Relaxed structures: HfWN2

Films of HfWN2 with (11-20) faces were cut to different thicknesses. Each has the bulk's composition, and bare surfaces. Indices refer to the conventional cell of the ordered crystal (P-6m2). The in-plane lattice was held at the bulk's, and all atoms relaxed.

The (11-20) surface of HfWN2 (P-6m2), 4.4 Å film, relaxed in PBE:
12
Lattice="5.9141 0 0 0 5.103 0 0 0 15.9461" pbc="T T F"
Hf 2.957 2.421 6.479
N 1.386 0.962 6.634
N 4.528 0.962 6.634
W 0 2.438 6.684
Hf 2.957 0.073 7.973
N 1.467 3.427 7.973
N 4.448 3.427 7.973
W 0 5.023 7.973
N 1.386 0.962 9.312
N 4.528 0.962 9.312
W 0 2.438 9.262
Hf 2.957 2.421 9.467

The (11-20) surface of HfWN2 (P-6m2), 5.9 Å film, relaxed in PBE:
16
Lattice="5.9141 0 0 0 5.103 0 0 0 17.4191" pbc="T T F"
Hf 2.957 2.435 6.438
N 1.397 0.975 6.656
N 4.517 0.975 6.656
W 0 2.417 6.703
Hf 2.957 0.012 7.888
N 1.407 3.407 7.941
N 4.507 3.407 7.941
W 0 5.083 7.959
N 1.407 0.855 9.478
N 4.507 0.855 9.478
W 0 2.532 9.46
Hf 2.957 2.564 9.531
W 0 4.969 10.717
N 1.397 3.527 10.763
N 4.517 3.527 10.763
Hf 2.957 4.986 10.981

The (11-20) surface of HfWN2 (P-6m2), 7.4 Å film, relaxed in PBE:
20
Lattice="5.9141 0 0 0 5.103 0 0 0 18.8921" pbc="T T F"
Hf 2.957 2.424 6.418
N 1.382 0.985 6.65
N 4.532 0.985 6.65
W 0 2.442 6.686
Hf 2.957 0.018 7.857
N 1.379 3.413 7.984
N 4.535 3.413 7.984
W 0 5.071 7.974
N 1.375 0.814 9.446
N 4.539 0.814 9.446
Hf 2.957 2.531 9.446
W 0 2.565 9.446
N 1.379 3.413 10.908
N 4.535 3.413 10.908
W 0 5.071 10.919
Hf 2.957 0.018 11.035
N 1.382 0.985 12.242
N 4.532 0.985 12.242
W 0 2.442 12.206
Hf 2.957 2.424 12.474

The (11-20) surface of HfWN2 (P-6m2), 8.8 Å film, relaxed in PBE:
24
Lattice="5.9141 0 0 0 5.103 0 0 0 20.3652" pbc="T T F"
Hf 2.957 2.421 6.401
N 1.384 0.986 6.645
N 4.53 0.986 6.645
W 0 2.448 6.697
Hf 2.957 0.009 7.837
N 1.37 3.41 7.994
N 4.544 3.41 7.994
W 0 5.071 7.959
Hf 2.957 2.551 9.432
N 1.365 0.835 9.453
N 4.549 0.835 9.453
W 0 2.554 9.476
W 0 0.003 10.889
N 1.365 3.387 10.913
N 4.549 3.387 10.913
Hf 2.957 5.102 10.933
N 1.37 0.859 12.371
N 4.544 0.859 12.371
W 0 2.519 12.406
Hf 2.957 2.561 12.528
N 1.384 3.537 13.72
N 4.53 3.537 13.72
W 0 4.999 13.668
Hf 2.957 4.972 13.964
